Relaxed structures: Sr7Pd2Ag2

One point defect at a time was put into Sr7Pd2Ag2: Ag-on-Sr antisite (next to 3 Ag); Sr vacancy (next to 3 Ag and 2 Pd). The perfect cell has 33 atoms. Its lattice was held, and the atoms relaxed.

Sr7Pd2Ag2 (Imm2), relaxed in r2SCAN+D3(BJ)-ATM:
{"group": "Imm2", "cell": {"a": 4.372, "b": 16.656, "c": 10.304}, "sites": [["Ag", "2a", 0, 0, 0.3313], ["Ag", "2b", 0, 0.5, 0.2644], ["Pd", "4d", 0, 0.2398, 0.0868], ["Sr", "2a", 0, 0, 0.9994], ["Sr", "4d", 0, 0.1178, 0.5919], ["Sr", "4d", 0, 0.3126, 0.3859], ["Sr", "4d", 0, 0.3614, 0.7522]]}

A neutral Ag-on-Sr antisite (next to 3 Ag) in Sr7Pd2Ag2 (Imm2), 33-atom cell, relaxed in r2SCAN:
{"group": "Imm2", "cell": {"a": 13.187, "b": 16.79, "c": 10.383}, "sites": [["Ag", "2a", 0, 0, 0.016], ["Ag", "2a", 0, 0, 0.2903], ["Ag", "2b", 0, 0.5, 0.071], ["Ag", "4c", 0.1099, 0, 0.5285], ["Ag", "4c", 0.1761, 0.5, 0.5051], ["Pd", "4d", 0, 0.2579, 0.2465], ["Pd", "8e", 0.1672, 0.2632, 0.7475], ["Sr", "4c", 0.1775, 0.5, 0.8432], ["Sr", "4d", 0, 0.1196, 0.7539], ["Sr", "4d", 0, 0.3165, 0.9477], ["Sr", "4d", 0, 0.3676, 0.582], ["Sr", "8e", 0.1563, 0.1875, 0.4474], ["Sr", "8e", 0.1606, 0.1389, 0.0944], ["Sr", "8e", 0.1748, 0.3833, 0.2415]]}

A neutral Ag-on-Sr antisite (next to 3 Ag) in Sr7Pd2Ag2 (Imm2), 33-atom cell, relaxed in PBEsol:
{"group": "Imm2", "cell": {"a": 12.966, "b": 16.488, "c": 10.2}, "sites": [["Ag", "2a", 0, 0, 0.3743], ["Ag", "2a", 0, 0, 0.6511], ["Ag", "2b", 0, 0.5, 0.5936], ["Ag", "4c", 0.1119, 0, 0.1343], ["Ag", "4c", 0.1782, 0.5, 0.1617], ["Pd", "4d", 0, 0.2589, 0.4196], ["Pd", "8e", 0.1669, 0.2645, 0.9189], ["Sr", "4c", 0.1781, 0.5, 0.8267], ["Sr", "4d", 0, 0.1201, 0.9119], ["Sr", "4d", 0, 0.3181, 0.7182], ["Sr", "4d", 0, 0.3677, 0.0878], ["Sr", "8e", 0.1558, 0.1868, 0.2191], ["Sr", "8e", 0.1599, 0.1401, 0.5733], ["Sr", "8e", 0.1767, 0.384, 0.4254]]}

A neutral Ag-on-Sr antisite (next to 3 Ag) in Sr7Pd2Ag2 (Imm2), 33-atom cell, relaxed in r2SCAN+D3(BJ)-ATM:
{"group": "Imm2", "cell": {"a": 13.117, "b": 16.656, "c": 10.304}, "sites": [["Ag", "2a", 0, 0, 0.5947], ["Ag", "2b", 0, 0.5, 0.3744], ["Ag", "2b", 0, 0.5, 0.6501], ["Ag", "4c", 0.1114, 0.5, 0.1357], ["Ag", "4c", 0.1773, 0, 0.1621], ["Pd", "4d", 0, 0.2412, 0.4193], ["Pd", "8e", 0.1671, 0.2362, 0.9185], ["Sr", "4c", 0.1779, 0, 0.8251], ["Sr", "4d", 0, 0.1321, 0.087], ["Sr", "4d", 0, 0.1825, 0.719], ["Sr", "4d", 0, 0.3805, 0.912], ["Sr", "8e", 0.1558, 0.313, 0.2193], ["Sr", "8e", 0.1604, 0.3605, 0.5731], ["Sr", "8e", 0.176, 0.1161, 0.4258]]}
